Trigonal KGaBiH from first principles

KGaBiH was derived from CsInBiH (P3m1) by replacing Cs by K, then replacing In by Ga. Relaxed with r2SCAN (GPAW) in place of r2SCAN (VASP), this cell has a mean distance from the In site to its first shell of neighbours of 1.66 Å in place of 1.64 Å, so its geometry is uncertain.

Method
Structure relaxed by r2SCAN in the program VASP. Relaxed separately: the hybrid HSE06 (VASP), PBEsol (GPAW) and the machine-learned potential PET-OMat-S.

Computing times, on virtual CPUs of a shared AMD EPYC server
Method | k-points | One run
r2SCAN (VASP) | 7×7×5 | not given
r2SCAN (GPAW) | 7×7×5 | 73 s on 2 CPUs
PBEsol (GPAW) | 7×7×5 | 32 s on 2 CPUs
r2SCAN+D3(BJ) (GPAW) | 7×7×5 | 2.4 min on 2 CPUs
r2SCAN50 (VASP) | 4×4×3 | not given
HSE06 (VASP) | 4×4×3 | not given
PET-OMat-S | n/a | under 1 s on 1 CPU
One run is the wall time to compute the 4-atom cell from scratch, at fixed geometry with those k-points, plus any analysis of its bands, orbitals and charges, which differs between methods. Semilocal runs correct the energies, forces and stresses of r2SCAN50 (VASP) and HSE06 (VASP) for a coarse k-mesh, and a single run's time leaves them out.

Spin-orbit coupling is left out of the properties listed below, though the crystal holds Bi. The HSE06 k-mesh is coarse, which can put its gap about 0.1 eV off.

Structure
The crystal is trigonal (P3m1). Its primitive cell in extended XYZ format, in Å:
4
Lattice="-2.2334 -3.8684 0 4.4669 0 0 0 0 6.0108" pbc="T T T"
H 2.233 -1.289 0.814
Ga 2.233 -1.289 2.451
K 0 0 0.114
Bi 0 -2.579 3.446

K has 3 H at 2.67 Å.

Properties
Property | r2SCAN | HSE06 | PBEsol | PET-OMat-S
Band gap (eV) | 0.16 | 0.40 | 0.00 | n/a
Formation energy (eV/atom) | −0.342 | −0.305 | −0.253 | −0.240
Volume per atom (Å³) | 25.97 | 26.44 | 25.40 | 27.25
Bulk modulus (GPa) | 25 | n/a | 23 | 20
Harmonic-mean electron mass (m_e) | n/a | 0.028 | n/a | n/a
Harmonic-mean hole mass (m_e) | n/a | 0.06 | n/a | n/a
Shear modulus (GPa) | 17 | n/a | 15 | 13
Debye temperature from elasticity (K) | 201 | n/a | 190 | 179
Highest TO phonon at Γ (cm⁻¹) | n/a | n/a | 1518 | 1454

The r2SCAN gap is so narrow that the bands may be crossed or inverted.

Stability
At 0 K, PBEsol finds no imaginary vibration at the zone centre.